Relaxed structures: Hf2Cu2Ga

Films of Hf2Cu2Ga were cut with (100) or (101) faces. Each has the bulk's composition, and bare surfaces. Indices refer to the conventional cell of the ordered crystal (P4/mbm). The in-plane lattice was held at the bulk's, and all atoms relaxed.

Hf2Cu2Ga (P4/mbm), relaxed in PBEsol:
{"group": "P4/mbm", "cell": {"a": 6.503, "c": 3.812}, "sites": [["Cu", "4h", 0.1306, 0.3694, 0.5], ["Ga", "2b", 0, 0, 0.5], ["Hf", "4g", 0.1692, 0.6692, 0]]}

The (100) surface of Hf2Cu2Ga (P4/mbm), 13.0 Å film, relaxed in r2SCAN:
20
Lattice="6.5329 0 0 0 3.8413 0 0 0 24.9563" pbc="T T F"
Cu 0.899 1.921 6.649
Hf 5.179 0 6.742
Ga 3.252 1.921 7.625
Cu 5.747 1.921 8.376
Hf 1.18 0 8.629
Hf 4.428 0 9.765
Cu 2.418 1.921 9.997
Ga 0.017 1.921 10.843
Cu 4.132 1.921 11.687
Hf 2.146 0 11.933
Hf 5.413 0 13.023
Cu 0.865 1.921 13.269
Ga 3.284 1.921 14.113
Cu 5.684 1.921 14.96
Hf 1.162 0 15.191
Hf 4.446 0 16.327
Cu 2.48 1.921 16.58
Ga 6.518 1.921 17.331
Hf 1.913 0 18.215
Cu 4.166 1.921 18.307

The (100) surface of Hf2Cu2Ga (P4/mbm), 13.0 Å film, relaxed in PBEsol:
20
Lattice="6.5035 0 0 0 3.8117 0 0 0 24.9563" pbc="T T F"
Cu 0.897 1.906 6.676
Hf 5.167 0 6.767
Ga 3.231 1.906 7.647
Cu 5.719 1.906 8.397
Hf 1.171 0 8.651
Hf 4.407 0 9.775
Cu 2.406 1.906 10.01
Ga 0.016 1.906 10.851
Cu 4.115 1.906 11.692
Hf 2.137 0 11.935
Hf 5.389 0 13.021
Cu 0.863 1.906 13.265
Ga 3.268 1.906 14.105
Cu 5.658 1.906 14.947
Hf 1.155 0 15.181
Hf 4.422 0 16.305
Cu 2.467 1.906 16.559
Ga 6.483 1.906 17.31
Hf 1.915 0 18.189
Cu 4.149 1.906 18.28

The (101) surface of Hf2Cu2Ga (P4/mbm), 13.2 Å film, relaxed in r2SCAN:
40
Lattice="6.5329 0 0 0 7.5785 0 0 0 25.6227" pbc="T T F"
Cu 1.067 1.328 6.657
Hf 4.432 4.64 6.792
Ga 3.39 1.751 7.128
Cu 5.719 2.514 7.431
Hf 2.205 6.725 7.674
Cu 2.29 3.948 8.003
Hf 5.397 7.503 8.115
Ga 0.015 4.748 8.63
Hf 1.102 1.87 9.244
Cu 4.028 5.417 9.153
Hf 4.351 2.781 9.766
Cu 0.845 6.801 9.907
Ga 3.251 7.501 10.387
Cu 5.657 0.679 10.723
Hf 2.1 4.655 10.873
Hf 5.408 5.577 11.43
Cu 2.387 2.019 11.542
Ga 6.499 2.747 11.97
Cu 4.092 3.479 12.405
Hf 1.091 7.477 12.554
Hf 4.358 0.812 13.069
Cu 0.825 4.81 13.218
Ga 3.233 5.542 13.653
Cu 5.653 6.27 14.08
Hf 2.142 2.712 14.193
Hf 5.366 3.634 14.75
Cu 2.391 0.032 14.9
Ga 6.518 0.788 15.236
Cu 4.111 1.488 15.716
Hf 1.085 5.508 15.857
Hf 4.369 6.419 16.379
Cu 0.762 2.872 16.47
Ga 3.282 3.541 16.993
Hf 2.131 0.786 17.507
Cu 5.557 4.342 17.62
Hf 5.472 1.564 17.949
Cu 2.453 5.775 18.191
Ga 0.124 6.538 18.494
Hf 1.166 3.649 18.831
Cu 4.334 6.961 18.965

The (101) surface of Hf2Cu2Ga (P4/mbm), 13.2 Å film, relaxed in PBEsol:
40
Lattice="6.5035 0 0 0 7.5382 0 0 0 25.6227" pbc="T T F"
Cu 1.041 1.28 6.688
Hf 4.432 4.654 6.824
Ga 3.362 1.726 7.176
Cu 5.687 2.51 7.451
Hf 2.193 6.677 7.717
Cu 2.294 3.921 8.039
Hf 5.375 7.46 8.141
Ga 0.017 4.707 8.681
Cu 4.018 5.382 9.188
Hf 1.091 1.859 9.257
Hf 4.333 2.763 9.776
Cu 0.838 6.761 9.932
Ga 3.238 7.457 10.405
Cu 5.629 0.673 10.739
Hf 2.091 4.624 10.886
Hf 5.386 5.545 11.446
Cu 2.376 2.004 11.544
Ga 6.471 2.729 11.978
Cu 4.076 3.456 12.404
Hf 1.087 7.439 12.552
Hf 4.339 0.806 13.071
Cu 0.824 4.789 13.219
Ga 3.22 5.516 13.645
Cu 5.628 6.241 14.078
Hf 2.134 2.7 14.176
Hf 5.342 3.621 14.737
Cu 2.377 0.034 14.884
Ga 6.49 0.788 15.218
Cu 4.09 1.484 15.691
Hf 1.081 5.482 15.847
Cu 0.766 2.862 16.435
Hf 4.343 6.386 16.366
Ga 3.269 3.538 16.942
Hf 2.123 0.785 17.481
Cu 5.545 4.324 17.583
Hf 5.445 1.568 17.906
Cu 2.435 5.735 18.172
Ga 0.11 6.519 18.446
Hf 1.18 3.591 18.798
Cu 4.293 6.965 18.934
